Computed properties of Cs2LiBiBr6 (P4/mmm)

Cs2LiBiBr6 was derived from Cs2LiBiI6 (P4/mmm; itself made from CsPbI3 by substitution) by replacing I by Br.

PBEsol: plane-wave DFT (VASP), gave the structure
HSE06@PBE: hybrid DFT (GPAW), at the PBEsol geometry
PET-OMat-S: machine-learned potential, relaxed for itself

Computing times, on virtual CPUs of a shared server
Method | k-points | One run
PBEsol (VASP) | 4×4×2 | not given
r2SCAN (VASP) | 4×4×2 | not given
HSE06@PBE (GPAW) | 2×2×1 | 41 s on 2 CPUs
PET-OMat-S | n/a | under 1 s on 1 CPU
One run is the wall time to compute the 10-atom cell from scratch, at fixed geometry with those k-points, plus any analysis of its bands, orbitals and charges, which differs between methods.

A machine-learned potential finds that this structure, once disturbed, distorts and gains at least 26 meV per atom. Spin-orbit coupling is left out of the properties listed below, though the crystal holds Bi. The formation energy's elemental references include the Br2 molecule.

The crystal is tetragonal (P4/mmm). Its primitive cell in fractional coordinates:
a, b, c = 5.63, 5.63, 11.329 Å; α, β, γ = 90°, 90°, 90°
Li 0 0 0
Br 0 0.5 0
Br 0.5 0 0
Br 0 0 0.2539
Br 0 0.5 0.5
Br 0.5 0 0.5
Br 0 0 0.7461
Cs 0.5 0.5 0.1971
Cs 0.5 0.5 0.8029
Bi 0 0 0.5

Li has 6 Br at 2.82 to 2.88 Å; Bi has 6 Br at 2.79 to 2.82 Å.

Band gap (eV): PBEsol gives 0.64, HSE06@PBE gives 1.72
Formation energy (eV/atom): PBEsol gives −1.432, PET-OMat-S gives −1.436
Volume per atom (Å³): PBEsol gives 35.92, PET-OMat-S gives 39.10
Bulk modulus (GPa): PET-OMat-S gives 14
Highest TO phonon at Γ (cm⁻¹): PBEsol gives 204, PET-OMat-S gives 181

In PBEsol the gap is direct; the valence edge is mainly Br p; the conduction edge is mainly Bi p.

At 0 K, PBEsol finds it unstable, with imaginary vibration at the zone centre (down to 33i cm⁻¹).